Relaxed structures: CdS

In CdS, a fraction x of the Cd atoms was replaced by Mg. Every composition used one cell of 12 atoms with 6 of these sites, and the atoms and the lattice relaxed.

MgCd5S6 (Cm), relaxed in HSE06:
{"group": "Cm", "cell": {"a": 7.161, "b": 12.405, "c": 7.161, "beta": 109.46}, "sites": [["Cd", "2a", 0.0007, 0.5, 0.499], ["Cd", "4b", 0.0003, 0.333, 0.0013], ["Cd", "4b", 0.4993, 0.3351, 0.4991], ["Mg", "2a", 0.0002, 0, 0.0003], ["S", "2a", 0.3651, 0, 0.1215], ["S", "2a", 0.3775, 0.5, 0.636], ["S", "4b", 0.3754, 0.1673, 0.6243], ["S", "4b", 0.3783, 0.3383, 0.1219]]}

MgCd5S6 (Cm), relaxed in PBEsol:
{"group": "Cm", "cell": {"a": 7.097, "b": 12.291, "c": 7.097, "beta": 109.47}, "sites": [["Cd", "2a", 0.0007, 0.5, 0.4989], ["Cd", "4b", 0.0004, 0.3331, 0.0014], ["Cd", "4b", 0.4992, 0.3348, 0.499], ["Mg", "2a", 0.0003, 0, 0.0002], ["S", "2a", 0.367, 0, 0.1221], ["S", "2a", 0.3771, 0.5, 0.634], ["S", "4b", 0.3753, 0.1671, 0.6245], ["S", "4b", 0.3777, 0.3374, 0.1224]]}

Mg2CdS3 (Cc), relaxed in HSE06:
{"group": "Cc", "cell": {"a": 7.021, "b": 12.162, "c": 7.026, "beta": 109.49}, "sites": [["Cd", "4a", 0.2504, 0.4146, 0.0006], ["Mg", "4a", 0.2491, 0.0828, 0.9997], ["Mg", "4a", 0.2504, 0.2483, 0.4997], ["S", "4a", 0.1187, 0.4117, 0.6167], ["S", "4a", 0.1211, 0.2439, 0.129], ["S", "4a", 0.1352, 0.083, 0.6294]]}

Mg2CdS3 (Cc), relaxed in PBEsol:
{"group": "Cc", "cell": {"a": 6.987, "b": 12.098, "c": 6.998, "beta": 109.55}, "sites": [["Cd", "4a", 0.2496, 0.4148, 0.9996], ["Mg", "4a", 0.2494, 0.2489, 0.5003], ["Mg", "4a", 0.2513, 0.0827, 0.0004], ["S", "4a", 0.3664, 0.0833, 0.3713], ["S", "4a", 0.3779, 0.2448, 0.8714], ["S", "4a", 0.3803, 0.4128, 0.3819]]}

Mg2CdS3 (Cc), relaxed in r2SCAN+rVV10:
{"group": "Cc", "cell": {"a": 6.993, "b": 12.116, "c": 6.997, "beta": 109.47}, "sites": [["Cd", "4a", 0.2506, 0.4148, 0.0009], ["Mg", "4a", 0.2489, 0.0828, 0.9996], ["Mg", "4a", 0.2505, 0.2483, 0.4995], ["S", "4a", 0.1185, 0.4116, 0.6166], ["S", "4a", 0.1211, 0.2438, 0.129], ["S", "4a", 0.1354, 0.083, 0.6294]]}

Mg5CdS6 (Cm), relaxed in HSE06:
{"group": "Cm", "cell": {"a": 6.978, "b": 12.088, "c": 6.979, "beta": 109.46}, "sites": [["Cd", "2a", 0.167, 0, 0.5], ["Mg", "2a", 0.1671, 0.5, 0.9992], ["Mg", "4b", 0.166, 0.1682, 0.9994], ["Mg", "4b", 0.1669, 0.3336, 0.501], ["S", "2a", 0.281, 0.5, 0.3713], ["S", "2a", 0.2945, 0, 0.8864], ["S", "4b", 0.2919, 0.3339, 0.8743], ["S", "4b", 0.2954, 0.1721, 0.3718]]}

Mg5CdS6 (Cm), relaxed in PBEsol:
{"group": "Cm", "cell": {"a": 6.955, "b": 12.046, "c": 6.956, "beta": 109.47}, "sites": [["Cd", "2a", 0.1669, 0, 0.5001], ["Mg", "2a", 0.1674, 0.5, 0.9991], ["Mg", "4b", 0.1659, 0.1679, 0.9992], ["Mg", "4b", 0.167, 0.3336, 0.5013], ["S", "2a", 0.2827, 0.5, 0.3718], ["S", "2a", 0.2943, 0, 0.8846], ["S", "4b", 0.2918, 0.3337, 0.8746], ["S", "4b", 0.2947, 0.1711, 0.3722]]}

Mg5CdS6 (Cm), relaxed in r2SCAN:
{"group": "Cm", "cell": {"a": 6.976, "b": 12.084, "c": 6.976, "beta": 109.45}, "sites": [["Cd", "2a", 0.1663, 0, 0.5001], ["Mg", "2a", 0.1661, 0.5, 0.0008], ["Mg", "4b", 0.1663, 0.3337, 0.4988], ["Mg", "4b", 0.1674, 0.1682, 0.0007], ["S", "2a", 0.0388, 0, 0.1134], ["S", "2a", 0.0525, 0.5, 0.6288], ["S", "4b", 0.0379, 0.1722, 0.6283], ["S", "4b", 0.0415, 0.3338, 0.1257]]}

MgS (F-43m), relaxed in r2SCAN+rVV10:
{"group": "F-43m", "cell": {"a": 5.647}, "sites": [["Mg", "4c", 0.25, 0.25, 0.25], ["S", "4a", 0, 0, 0]]}
